Relaxed structures: Sb2STe2

In a sheet of Sb2STe2, one Te atom in 8 (site 1 of 4) was replaced by As or Bi. All runs used one cell of 20 atoms, in which the atoms and the in-plane lattice relaxed.

A sheet of Sb2STe2, relaxed in r2SCAN (our DFT code):
20
Lattice="4.1614 7.3589 0 -8.3228 0 0 0 0 20.3172" pbc="T T F"
Te -4.161 4.942 6.394
Te 0 4.942 6.394
Te -6.242 1.305 6.769
Te -2.081 1.305 6.769
Sb -2.081 6.116 8.047
Sb 2.081 6.116 8.047
Sb -4.161 2.471 8.632
Sb 0 2.471 8.632
Te -4.161 0.034 10.248
Te 0 0.034 10.248
S -6.242 3.45 10.39
S -2.081 3.45 10.39
Sb -6.242 1.467 12.052
Sb -2.081 1.467 12.052
Sb -4.161 4.782 12.345
Sb 0 4.782 12.345
S -4.161 2.556 13.497
S 0 2.556 13.497
Te -2.081 5.994 13.937
Te 2.081 5.994 13.937

A sheet of Sb2STe2, relaxed in PBEsol (our DFT code):
20
Lattice="4.1159 7.1093 0 -8.2318 0 0 0 0 20.3172" pbc="T T F"
Te -4.116 4.739 6.523
Te 0 4.739 6.523
Te -6.174 1.253 6.795
Te -2.058 1.253 6.795
Sb -2.058 5.871 8.292
Sb 2.058 5.871 8.292
Sb -4.116 2.475 8.56
Sb 0 2.475 8.56
Te -4.116 0 10.28
Te 0 0 10.28
S -6.174 3.517 10.304
S -2.058 3.517 10.304
Sb -6.174 1.307 12.15
Sb -2.058 1.307 12.15
Sb -4.116 4.568 12.107
Sb 0 4.568 12.107
S -4.116 2.398 13.523
S 0 2.398 13.523
Te -2.058 5.864 13.777
Te 2.058 5.864 13.777

As substituting for Te (site 1 of 4) in a sheet of Sb2STe2, 1 in 8, relaxed in r2SCAN (our DFT code):
20
Lattice="4.1349 7.17 0 -8.2698 0 0 0 0 20.3172" pbc="T T F"
Te -4.133 4.771 6.454
Te -0.002 4.771 6.454
Te -6.202 1.274 6.634
Te -2.067 1.289 6.721
Sb -2.067 5.962 8.061
Sb 2.067 6.001 8.2
Sb -4.073 2.499 8.557
Sb -0.062 2.499 8.557
S -2.067 3.559 9.937
Te -4.139 7.152 10.256
Te 0.004 7.152 10.256
S -6.202 3.467 10.45
Sb -2.067 0.964 12.133
Sb -6.202 1.469 12.243
Sb -4.224 4.659 12.367
Sb 0.089 4.659 12.367
S -4.32 2.471 13.637
S 0.185 2.471 13.637
As 2.067 5.924 13.727
Te -2.067 5.855 13.973

As substituting for Te (site 1 of 4) in a sheet of Sb2STe2, 1 in 8, relaxed in PBEsol (our DFT code):
20
Lattice="4.068 7.0246 0 -8.136 0 0 0 0 20.3172" pbc="T T F"
Te -4.015 4.673 6.513
Te -0.053 4.673 6.513
Te -6.102 1.215 6.727
Te -2.034 1.257 6.734
Sb 2.034 5.813 8.232
Sb -2.034 5.784 8.365
Sb -4.051 2.456 8.523
Sb -0.017 2.456 8.523
S -2.034 3.537 10.071
S -6.102 3.477 10.347
Te 0.033 7.014 10.271
Te 4.035 7.014 10.271
Sb -6.102 1.302 12.182
Sb -4.169 4.588 12.192
Sb 0.101 4.588 12.192
Sb -2.034 1.115 12.289
S -4.131 2.363 13.572
S 0.063 2.363 13.572
As 2.034 5.777 13.698
Te -2.034 5.808 13.836

As substituting for Te (site 1 of 4) in a sheet of Sb2STe2, 1 in 8, relaxed in HSE06 (VASP):
20
Lattice="4.1023 7.2342 0 -8.2047 0 0 0 0 20.3172" pbc="T T F"
Te -4.128 4.78 6.487
Te 0.026 4.78 6.487
Te -6.154 1.246 6.677
Te -2.051 1.241 6.773
Sb -2.051 5.989 8.009
Sb 2.051 6.022 8.241
Sb -4.036 2.48 8.599
Sb -0.066 2.48 8.599
S -2.051 3.512 9.947
Te -4.09 7.231 10.263
Te -0.012 7.231 10.263
S -6.154 3.461 10.415
Sb -2.051 0.961 12.069
Sb -6.154 1.616 12.245
Sb -4.159 4.741 12.351
Sb 0.057 4.741 12.351
S -4.285 2.584 13.609
S 0.183 2.584 13.609
As 2.051 5.999 13.674
Te -2.051 5.899 13.954

Bi substituting for Te (site 1 of 4) in a sheet of Sb2STe2, 1 in 8, relaxed in r2SCAN (our DFT code) (doubtful):
20
Lattice="4.1561 7.1991 0 -8.3121 0 0 0 0 20.3172" pbc="T T F"
Te -4.096 4.79 6.473
Te -0.06 4.79 6.473
Te -6.234 1.243 6.679
Te -2.078 1.286 6.692
Sb 2.078 5.958 8.028
Sb -2.078 6.016 8.293
Sb -4.111 2.494 8.523
Sb -0.045 2.494 8.523
S -2.078 3.578 9.965
S -6.234 3.437 10.34
Te 0.036 7.191 10.263
Te 4.12 7.191 10.263
Sb -6.234 1.349 11.88
Sb -4.139 4.671 12.347
Sb -0.017 4.671 12.347
Sb -2.078 1.279 12.387
S -4.054 2.443 13.589
S -0.102 2.443 13.589
Te -2.078 5.935 13.883
Bi 2.078 5.931 14.085

Bi substituting for Te (site 1 of 4) in a sheet of Sb2STe2, 1 in 8, relaxed in PBEsol (our DFT code):
20
Lattice="4.0982 7.1116 0 -8.1964 0 0 0 0 20.3172" pbc="T T F"
Te -4.038 4.728 6.549
Te -0.06 4.728 6.549
Te -6.147 1.218 6.751
Te -2.049 1.254 6.756
Sb 2.049 5.875 8.23
Sb -2.049 5.877 8.404
Sb -4.087 2.473 8.523
Sb -0.012 2.473 8.523
S -2.049 3.569 10.082
S -6.147 3.506 10.316
Te 0.042 7.105 10.283
Te 4.057 7.105 10.283
Sb -6.147 1.313 12.092
Sb -4.138 4.615 12.13
Sb 0.04 4.615 12.13
Sb -2.049 1.237 12.286
S -4.084 2.415 13.51
S -0.014 2.415 13.51
Te -2.049 5.86 13.751
Bi 2.049 5.846 13.961

Bi substituting for Te (site 1 of 4) in a sheet of Sb2STe2, 1 in 8, relaxed in HSE06 (VASP):
20
Lattice="4.1298 7.2038 0 -8.2596 0 0 0 0 20.3172" pbc="T T F"
Te -4.085 4.78 6.517
Te -0.045 4.78 6.517
Te -6.195 1.224 6.734
Te -2.065 1.268 6.75
Sb 2.065 5.947 8.077
Sb -2.065 6.013 8.289
Sb -4.079 2.483 8.564
Sb -0.051 2.483 8.564
S -2.065 3.543 9.976
Te -4.11 0.008 10.277
Te -0.02 0.008 10.277
S -6.195 3.431 10.362
Sb -6.195 1.39 11.938
Sb -2.065 1.284 12.32
Sb -4.112 4.694 12.282
Sb -0.018 4.694 12.282
S -4.043 2.464 13.51
S -0.087 2.464 13.51
Te -2.065 5.924 13.851
Bi 2.065 5.949 14.02
